Relaxed structures: Co8P8Te5Se3

Biaxial strain was applied to Co8P8Te5Se3 in the (001) plane. Positive strain is tensile. Indices refer to the conventional cell of the ordered crystal (P1). The atoms and the rest of the lattice relaxed, so that the only stress is the imposed one.

Co8P8Te5Se3 (P1), -1% biaxial strain in the (001) plane, relaxed in HSE06:
24
Lattice="-5.6601 -0.0039 0.0039 -0.0108 5.7642 -0.0065 -0.0429 0.0071 -11.5049" pbc="T T T"
P -4.963 1.021 -10.798
P -3.603 3.925 -10.731
Co -5.642 4.766 -10.184
Co -2.987 1.853 -10.113
Te -0.719 2.516 -9.453
Se -2.219 5.362 -9.519
Se -3.518 2.478 -7.759
Te -5.02 5.39 -7.812
Co -0.094 1.893 -7.1
Co -2.745 4.729 -7.144
P -2.134 1.044 -6.53
P -0.759 3.896 -6.443
P -4.912 1.884 -5.054
P -3.593 4.751 -5.083
Co -2.949 1.011 -4.463
Co -5.555 3.886 -4.386
Te -0.681 0.384 -3.737
Te -2.187 3.249 -3.707
Te -3.521 0.378 -2.032
Se -5.022 3.28 -1.977
Co -0.12 1.043 -1.336
Co -2.781 3.879 -1.308
P -0.737 4.721 -0.754
P -2.105 1.869 -0.667

Co8P8Te5Se3 (P1), -1% biaxial strain in the (001) plane, relaxed in PBEsol:
24
Lattice="-5.6214 0 -0.0002 -0.0146 5.7238 0.0005 -0.0509 -0.0068 -11.4255" pbc="T T T"
P -4.915 0.985 -10.736
P -3.63 3.862 -10.678
Co -5.617 4.719 -10.114
Co -2.989 1.827 -10.039
Te -0.731 2.491 -9.37
Se -2.209 5.327 -9.424
Te -4.986 5.349 -7.769
Se -3.505 2.464 -7.729
Co -2.723 4.682 -7.094
Co -0.099 1.861 -7.045
P -2.084 0.999 -6.464
P -0.787 3.833 -6.385
P -3.595 4.736 -5.059
P -4.846 1.89 -5.036
Co -2.93 1.004 -4.432
Co -5.511 3.858 -4.36
Te -0.673 0.371 -3.697
Te -2.169 3.22 -3.665
Te -3.507 0.372 -2.028
Se -4.987 3.25 -1.992
Co -0.133 1.048 -1.322
Co -2.769 3.858 -1.298
P -0.778 4.715 -0.721
P -2.071 1.883 -0.645

Co8P8Te5Se3 (P1), -2% biaxial strain in the (001) plane, relaxed in r2SCAN:
24
Lattice="-5.6232 -0.0037 0.0027 -0.0108 5.7315 -0.0019 -0.045 -0.0021 -11.6048" pbc="T T T"
P -4.925 0.995 -10.901
P -3.597 3.882 -10.843
Co -5.6 4.722 -10.277
Co -2.976 1.833 -10.217
Se -2.2 5.331 -9.59
Te -0.715 2.488 -9.522
Te -4.991 5.35 -7.888
Se -3.501 2.462 -7.833
Co -0.103 1.869 -7.151
Co -2.727 4.693 -7.186
P -2.104 1.015 -6.565
P -0.768 3.855 -6.493
P -4.868 1.879 -5.114
P -3.58 4.737 -5.134
Co -2.932 1.009 -4.508
Co -5.515 3.865 -4.449
Te -0.67 0.382 -3.759
Te -2.175 3.234 -3.729
Te -3.499 0.377 -2.052
Se -4.984 3.251 -1.999
Co -0.129 1.038 -1.332
Co -2.757 3.862 -1.31
P -2.083 1.872 -0.661
P -0.749 4.704 -0.735

Co8P8Te5Se3 (P1), -3% biaxial strain in the (001) plane, relaxed in HSE06:
24
Lattice="-5.5457 -0.0038 0.0037 -0.0106 5.6477 -0.004 -0.0423 0.0022 -11.5802" pbc="T T T"
P -4.862 0.993 -10.885
P -3.536 3.838 -10.816
Co -5.532 4.659 -10.251
Co -2.928 1.801 -10.18
Se -2.178 5.249 -9.573
Te -0.7 2.454 -9.497
Te -4.923 5.268 -7.88
Se -3.44 2.426 -7.816
Co -2.688 4.622 -7.186
Co -0.088 1.844 -7.146
P -2.082 1.018 -6.557
P -0.747 3.809 -6.468
P -4.808 1.846 -5.107
P -3.524 4.654 -5.132
Co -2.887 0.993 -4.494
Co -5.442 3.811 -4.417
Te -0.657 0.384 -3.747
Te -2.151 3.189 -3.715
Te -3.446 0.379 -2.056
Se -4.925 3.213 -1.992
Co -0.12 1.033 -1.343
Co -2.73 3.807 -1.315
P -2.06 1.836 -0.653
P -0.73 4.628 -0.742

Co8P8Te5Se3 (P1), -3% biaxial strain in the (001) plane, relaxed in PBEsol:
24
Lattice="-5.5078 0 -0.0021 -0.0143 5.6082 0.0054 -0.054 -0.017 -11.5147" pbc="T T T"
P -4.823 0.948 -10.838
P -3.562 3.763 -10.766
Co -5.512 4.599 -10.196
Co -2.933 1.76 -10.113
Se -2.17 5.201 -9.493
Te -0.714 2.414 -9.421
Te -4.896 5.218 -7.852
Se -3.431 2.398 -7.795
Co -0.093 1.805 -7.099
Co -2.671 4.561 -7.149
P -2.039 0.961 -6.507
P -0.774 3.742 -6.413
P -4.752 1.854 -5.096
P -3.523 4.643 -5.117
Co -2.868 0.995 -4.474
Co -5.4 3.789 -4.393
Te -0.649 0.378 -3.707
Te -2.137 3.17 -3.667
Te -3.429 0.382 -2.061
Se -4.891 3.192 -2.007
Co -0.132 1.044 -1.331
Co -2.72 3.796 -1.3
P -0.764 4.626 -0.713
P -2.031 1.854 -0.627

Co8P8Te5Se3 (P1), -3% biaxial strain in the (001) plane, relaxed in r2SCAN:
24
Lattice="-5.5658 -0.0037 0.0015 -0.0107 5.673 -0.0044 -0.047 0.003 -11.6507" pbc="T T T"
P -4.877 0.988 -10.953
P -3.565 3.843 -10.893
Co -2.947 1.81 -10.259
Co -5.548 4.675 -10.323
Te -0.707 2.463 -9.552
Se -2.183 5.279 -9.629
Se -3.463 2.437 -7.866
Te -4.944 5.291 -7.931
Co -0.101 1.847 -7.182
Co -2.699 4.64 -7.216
P -2.08 1.004 -6.586
P -0.762 3.816 -6.513
P -3.544 4.692 -5.166
P -4.819 1.865 -5.148
Co -2.903 1.006 -4.529
Co -5.459 3.834 -4.472
Te -0.66 0.388 -3.768
Te -2.157 3.21 -3.738
Te -3.46 0.38 -2.068
Se -4.938 3.221 -2.01
Co -0.127 1.036 -1.336
Co -2.734 3.828 -1.316
P -2.062 1.856 -0.656
P -0.745 4.66 -0.734

Co8P8Te5Se3 (P1), -3% biaxial strain in the (001) plane, other dimensions held, relaxed in HSE06:
24
Lattice="-5.5457 -0.0038 0.0051 -0.0106 5.6477 -0.0037 -0.0393 0.0018 -11.4709" pbc="T T T"
P -4.856 0.994 -10.777
P -3.537 3.84 -10.707
Co -5.531 4.661 -10.151
Co -2.926 1.804 -10.074
Se -2.172 5.254 -9.478
Te -0.699 2.458 -9.41
Te -4.92 5.272 -7.801
Se -3.444 2.428 -7.744
Co -0.087 1.844 -7.081
Co -2.686 4.622 -7.127
P -2.08 1.017 -6.495
P -0.747 3.811 -6.409
P -4.803 1.843 -5.051
P -3.522 4.655 -5.079
Co -2.884 0.993 -4.443
Co -5.438 3.807 -4.367
Te -0.658 0.377 -3.714
Te -2.144 3.186 -3.68
Te -3.447 0.373 -2.036
Se -4.923 3.21 -1.981
Co -0.118 1.033 -1.336
Co -2.733 3.803 -1.305
P -0.734 4.629 -0.741
P -2.057 1.834 -0.647

Co8P8Te5Se3 (P1), -3% biaxial strain in the (001) plane, other dimensions held, relaxed in PBEsol:
24
Lattice="-5.5078 0 0 -0.0143 5.6082 0.0001 -0.0496 -0.0059 -11.3818" pbc="T T T"
P -4.815 0.96 -10.708
P -3.563 3.776 -10.641
Co -5.511 4.614 -10.075
Co -2.929 1.773 -9.99
Se -2.168 5.214 -9.381
Te -0.712 2.431 -9.319
Te -4.889 5.229 -7.755
Se -3.43 2.408 -7.707
Co -2.666 4.569 -7.077
Co -0.09 1.813 -7.022
P -2.036 0.971 -6.437
P -0.772 3.749 -6.346
P -3.524 4.644 -5.056
P -4.742 1.858 -5.032
Co -2.865 0.994 -4.416
Co -5.398 3.789 -4.332
Te -0.65 0.376 -3.671
Te -2.133 3.167 -3.635
Te -3.429 0.378 -2.033
Se -4.891 3.192 -1.99
Co -0.13 1.046 -1.323
Co -2.721 3.793 -1.294
P -0.769 4.629 -0.714
P -2.027 1.853 -0.626
